Relaxed structures: NbW3S8

Sheets with different numbers of layers were taken from layered NbW3S8, stacked as in the bulk. Each sheet stands free in vacuum, and its atoms and in-plane lattice relaxed.

NbW3S8 (Pm), relaxed in r2SCAN+D3(BJ):
{"group": "Pm", "cell": {"a": 6.347, "b": 3.217, "c": 11.091, "beta": 105.99}, "sites": [["Nb", "1b", 0.7546, 0.5, 0.7527], ["S", "1a", 0.0555, 0, 0.7949], ["S", "1a", 0.1208, 0, 0.3731], ["S", "1a", 0.5437, 0, 0.2878], ["S", "1a", 0.626, 0, 0.8816], ["S", "1b", 0.2981, 0.5, 0.0416], ["S", "1b", 0.37, 0.5, 0.6212], ["S", "1b", 0.7913, 0.5, 0.5362], ["S", "1b", 0.8747, 0.5, 0.1268], ["W", "1a", 0.0044, 0, 0.0023], ["W", "1a", 0.4975, 0, 0.4957], ["W", "1b", 0.2505, 0.5, 0.2487]]}

NbW3S8 (Pm), relaxed in rVV10:
{"group": "Pm", "cell": {"a": 6.399, "b": 3.263, "c": 11.225, "beta": 105.7}, "sites": [["Nb", "1b", 0.7545, 0.5, 0.7526], ["S", "1a", 0.0569, 0, 0.7944], ["S", "1a", 0.1192, 0, 0.3736], ["S", "1a", 0.5455, 0, 0.2876], ["S", "1a", 0.6242, 0, 0.8816], ["S", "1b", 0.2997, 0.5, 0.0411], ["S", "1b", 0.3686, 0.5, 0.6218], ["S", "1b", 0.7933, 0.5, 0.536], ["S", "1b", 0.8728, 0.5, 0.1272], ["W", "1a", 0.0042, 0, 0.0021], ["W", "1a", 0.4977, 0, 0.4959], ["W", "1b", 0.2504, 0.5, 0.2487]]}

A sheet of NbW3S8 (Pm), 1 layer, relaxed in r2SCAN+D3(BJ):
12
Lattice="3.2215 0 0 0 11.1782 0 0 0 16.1762" pbc="T T F"
S 0 1.825 6.547
S 0 7.512 6.528
S 1.611 10.258 6.544
S 1.611 4.6 6.556
W 1.611 0.913 8.091
W 0 3.671 8.091
Nb 1.611 6.552 8.091
W 0 9.343 8.091
S 0 1.825 9.636
S 1.611 4.6 9.626
S 1.611 10.258 9.639
S 0 7.512 9.654

A sheet of NbW3S8 (Pm), 1 layer, relaxed in rVV10:
12
Lattice="3.2617 0 0 0 11.3181 0 0 0 16.1762" pbc="T T F"
S 0 1.849 6.524
S 1.631 4.66 6.533
S 0 7.603 6.507
S 1.631 10.386 6.52
W 1.631 0.924 8.091
W 0 3.72 8.091
Nb 1.631 6.633 8.091
W 0 9.458 8.091
S 0 1.849 9.659
S 1.631 4.66 9.65
S 0 7.603 9.676
S 1.631 10.386 9.663

A sheet of NbW3S8 (Pm), 2 layers, relaxed in r2SCAN+D3(BJ):
24
Lattice="3.2198 0 0 0 11.1692 0 0 0 22.287" pbc="T T F"
S 0 7.509 6.542
S 0 1.83 6.567
S 1.61 4.6 6.573
S 1.61 10.255 6.562
W 1.61 0.918 8.113
W 0 3.675 8.114
Nb 1.61 6.549 8.111
W 0 9.339 8.111
S 1.61 4.603 9.645
S 0 1.83 9.653
S 0 7.507 9.669
S 1.61 10.252 9.652
S 0 5.63 12.622
S 1.61 8.377 12.639
S 0 11.124 12.644
S 1.61 2.729 12.651
W 0 1.8 14.181
Nb 1.61 4.674 14.183
W 0 7.463 14.181
W 1.61 10.211 14.182
S 1.61 2.725 15.722
S 0 5.633 15.749
S 1.61 8.377 15.73
S 0 11.123 15.727

A sheet of NbW3S8 (Pm), 2 layers, relaxed in rVV10:
24
Lattice="3.2623 0 0 0 11.3166 0 0 0 22.287" pbc="T T F"
S 0 1.855 6.523
S 1.631 4.662 6.528
S 0 7.604 6.497
S 1.631 10.389 6.517
W 1.631 0.929 8.093
W 0 3.726 8.094
Nb 1.631 6.634 8.089
W 0 9.459 8.09
S 1.631 4.667 9.648
S 0 1.855 9.656
S 0 7.601 9.67
S 1.631 10.385 9.656
S 1.631 2.769 12.647
S 0 5.702 12.62
S 1.631 8.487 12.636
S 0 11.273 12.64
W 0 1.827 14.202
Nb 1.631 4.735 14.205
W 0 7.56 14.203
W 1.631 10.346 14.203
S 1.631 2.764 15.766
S 0 5.705 15.793
S 1.631 8.488 15.776
S 0 11.272 15.772
